Relaxed structures: InAl2Sb3

In InAl2Sb3, every Sb atom was replaced by P, As or Bi. Each began in the structure of InAl2Sb3, and the atoms and the lattice relaxed within its symmetry.

InAl2Sb3 (P3m1), unstable to distortion according to a learned potential, relaxed in rVV10 (VASP):
{"group": "P3m1", "cell": {"a": 3.331, "c": 16.026}, "sites": [["Al", "1b", "1/3", "2/3", 0.1861], ["Al", "1c", "2/3", "1/3", 0.3121], ["In", "1a", 0, 0, 0.0333], ["Sb", "1a", 0, 0, 0.4571], ["Sb", "1b", "1/3", "2/3", 0.6664], ["Sb", "1c", "2/3", "1/3", 0.845]]}

InAl2Sb3 (P3m1), unstable to distortion according to a learned potential, relaxed in LDA (our DFT code):
{"group": "P3m1", "cell": {"a": 3.216, "c": 15.371}, "sites": [["Al", "1b", "1/3", "2/3", 0.1831], ["Al", "1c", "2/3", "1/3", 0.3143], ["In", "1a", 0, 0, 0.03], ["Sb", "1a", 0, 0, 0.4626], ["Sb", "1b", "1/3", "2/3", 0.6644], ["Sb", "1c", "2/3", "1/3", 0.8455]]}

InAl2Sb3 (P3m1), unstable to distortion according to a learned potential, relaxed in r2SCAN+rVV10 (VASP):
{"group": "P3m1", "cell": {"a": 3.249, "c": 15.72}, "sites": [["Al", "1b", "1/3", "2/3", 0.184], ["Al", "1c", "2/3", "1/3", 0.3119], ["In", "1a", 0, 0, 0.033], ["Sb", "1a", 0, 0, 0.4558], ["Sb", "1b", "1/3", "2/3", 0.6686], ["Sb", "1c", "2/3", "1/3", 0.8466]]}

InAl2P3 (P3m1), relaxed in rVV10 (VASP):
{"group": "P3m1", "cell": {"a": 3.592, "c": 10.822}, "sites": [["Al", "1b", "1/3", "2/3", 0.1971], ["Al", "1c", "2/3", "1/3", 0.3809], ["In", "1a", 0, 0, 0.9942], ["P", "1a", 0, 0, 0.4848], ["P", "1b", "1/3", "2/3", 0.6664], ["P", "1c", "2/3", "1/3", 0.7765]]}

InAl2P3 (P3m1), relaxed in LDA (our DFT code):
{"group": "P3m1", "cell": {"a": 3.432, "c": 10.247}, "sites": [["Al", "1b", "1/3", "2/3", 0.1859], ["Al", "1c", "2/3", "1/3", 0.3745], ["In", "1a", 0, 0, 0.9812], ["P", "1a", 0, 0, 0.5144], ["P", "1b", "1/3", "2/3", 0.6609], ["P", "1c", "2/3", "1/3", 0.7831]]}

InAl2P3 (P3m1), relaxed in r2SCAN+rVV10 (VASP):
{"group": "P3m1", "cell": {"a": 3.481, "c": 10.334}, "sites": [["Al", "1b", "1/3", "2/3", 0.1877], ["Al", "1c", "2/3", "1/3", 0.3768], ["In", "1a", 0, 0, 0.9831], ["P", "1a", 0, 0, 0.5084], ["P", "1b", "1/3", "2/3", 0.6623], ["P", "1c", "2/3", "1/3", 0.7817]]}

InAl2As3 (P3m1), unstable to distortion according to a learned potential, relaxed in rVV10 (VASP):
{"group": "P3m1", "cell": {"a": 3.885, "c": 10.695}, "sites": [["Al", "1b", "1/3", "2/3", 0.1967], ["Al", "1c", "2/3", "1/3", 0.3616], ["As", "1a", 0, 0, 0.4669], ["As", "1b", "1/3", "2/3", 0.6695], ["As", "1c", "2/3", "1/3", 0.7998], ["In", "1a", 0, 0, 0.0055]]}

InAl2As3 (P3m1), unstable to distortion according to a learned potential, relaxed in LDA (our DFT code):
{"group": "P3m1", "cell": {"a": 3.716, "c": 10.223}, "sites": [["Al", "1b", "1/3", "2/3", 0.1872], ["Al", "1c", "2/3", "1/3", 0.3627], ["As", "1a", 0, 0, 0.4869], ["As", "1b", "1/3", "2/3", 0.6641], ["As", "1c", "2/3", "1/3", 0.8043], ["In", "1a", 0, 0, 0.9947]]}

InAl2As3 (P3m1), unstable to distortion according to a learned potential, relaxed in r2SCAN+rVV10 (VASP):
{"group": "P3m1", "cell": {"a": 3.758, "c": 10.415}, "sites": [["Al", "1b", "1/3", "2/3", 0.1889], ["Al", "1c", "2/3", "1/3", 0.3644], ["As", "1a", 0, 0, 0.4807], ["As", "1b", "1/3", "2/3", 0.6665], ["As", "1c", "2/3", "1/3", 0.8023], ["In", "1a", 0, 0, 0.9972]]}

InAl2Bi3 (P3m1), unstable to distortion according to a learned potential, relaxed in rVV10 (VASP):
{"group": "P3m1", "cell": {"a": 3.453, "c": 16.131}, "sites": [["Al", "1b", "1/3", "2/3", 0.1836], ["Al", "1c", "2/3", "1/3", 0.3049], ["Bi", "1a", 0, 0, 0.4561], ["Bi", "1b", "1/3", "2/3", 0.6652], ["Bi", "1c", "2/3", "1/3", 0.8532], ["In", "1a", 0, 0, 0.037]]}

InAl2Bi3 (P3m1), unstable to distortion according to a learned potential, relaxed in LDA (our DFT code):
{"group": "P3m1", "cell": {"a": 3.334, "c": 15.599}, "sites": [["Al", "1b", "1/3", "2/3", 0.1803], ["Al", "1c", "2/3", "1/3", 0.3063], ["Bi", "1a", 0, 0, 0.4595], ["Bi", "1b", "1/3", "2/3", 0.6649], ["Bi", "1c", "2/3", "1/3", 0.8545], ["In", "1a", 0, 0, 0.0345]]}

InAl2Bi3 (P3m1), unstable to distortion according to a learned potential, relaxed in r2SCAN+rVV10 (VASP):
{"group": "P3m1", "cell": {"a": 3.401, "c": 15.618}, "sites": [["Al", "1b", "1/3", "2/3", 0.1794], ["Al", "1c", "2/3", "1/3", 0.3022], ["Bi", "1a", 0, 0, 0.4525], ["Bi", "1b", "1/3", "2/3", 0.6687], ["Bi", "1c", "2/3", "1/3", 0.8595], ["In", "1a", 0, 0, 0.0376]]}

InAl2Bi3 (P3m1), held on the lattice of InAl2Sb3, relaxed in rVV10 (VASP):
{"group": "P3m1", "cell": {"a": 3.331, "c": 16.022}, "sites": [["Al", "1b", "1/3", "2/3", 0.183], ["Al", "1c", "2/3", "1/3", 0.3061], ["Bi", "1a", 0, 0, 0.4594], ["Bi", "1b", "1/3", "2/3", 0.663], ["Bi", "1c", "2/3", "1/3", 0.8529], ["In", "1a", 0, 0, 0.0356]]}

InAl2Bi3 (P3m1), held on the lattice of InAl2Sb3, relaxed in LDA (our DFT code):
{"group": "P3m1", "cell": {"a": 3.216, "c": 15.372}, "sites": [["Al", "1b", "1/3", "2/3", 0.1799], ["Al", "1c", "2/3", "1/3", 0.3073], ["Bi", "1a", 0, 0, 0.4631], ["Bi", "1b", "1/3", "2/3", 0.6629], ["Bi", "1c", "2/3", "1/3", 0.8536], ["In", "1a", 0, 0, 0.0332]]}

InAl2Bi3 (P3m1), held on the lattice of InAl2Sb3, relaxed in r2SCAN+rVV10 (VASP):
{"group": "P3m1", "cell": {"a": 3.248, "c": 15.723}, "sites": [["Al", "1b", "1/3", "2/3", 0.1809], ["Al", "1c", "2/3", "1/3", 0.3061], ["Bi", "1a", 0, 0, 0.4597], ["Bi", "1b", "1/3", "2/3", 0.6638], ["Bi", "1c", "2/3", "1/3", 0.8545], ["In", "1a", 0, 0, 0.0349]]}
